Orthorhombic Pb3Ge3Si4 from first principles

Pb3Ge3Si4 was built from Sn3Ge3Si4 (Imm2; itself made from Si by substitution) by replacing Sn by Pb.

How was it computed?
PBE: plane-wave DFT (VASP), gave the structure
MACE-MPA-0: machine-learned potential, relaxed for itself

Computing times, on virtual CPUs of a shared server
Method | k-points | One run
PBE (VASP) | 8×8×8 | 3 min on 6 CPUs
r2SCAN (VASP) | 8×8×8 | 5.1 min on 4 CPUs
MACE-MPA-0 | n/a | under 1 s on 1 CPU
One run is the wall time to compute the 10-atom cell from scratch, at fixed geometry with those k-points, plus any analysis of its bands, orbitals and charges, which differs between methods.

The density of states is a broadened average over interpolated bands, and can be 20% or more from the value at the Fermi level itself.

Where are the atoms?
Orthorhombic, Imm2 (No. 44), with a = 4.116 Å, b = 4.231 Å, c = 31.447 Å
Si 2a (0, 0, 0.9130), 2b (0, 1/2, 0.1443), 2b (1/2, 0, 0.0381), 2b (1/2, 0, 0.4527)
Ge 2b (0, 1/2, 0.3696), 2a (0, 0, 0.6871), 2a (0, 0, 0.4964)
Pb 2b (1/2, 0, 0.2432), 2a (0, 0, 0.3141), 2a (0, 0, 0.0915)

What does the calculation predict?
Property | Method and value
Formation energy (eV/atom) | PBE gives 0.266, MACE-MPA-0 gives 0.234
Volume per atom (Å³) | PBE gives 27.39, MACE-MPA-0 gives 26.98
Density of states at E_F (states/eV per atom) | PBE gives 0.22

It has no band gap in PBE.

What is known of its stability?
At 0 K, MACE-MPA-0 finds it unstable against strain. In PBE it is unstable against its elements.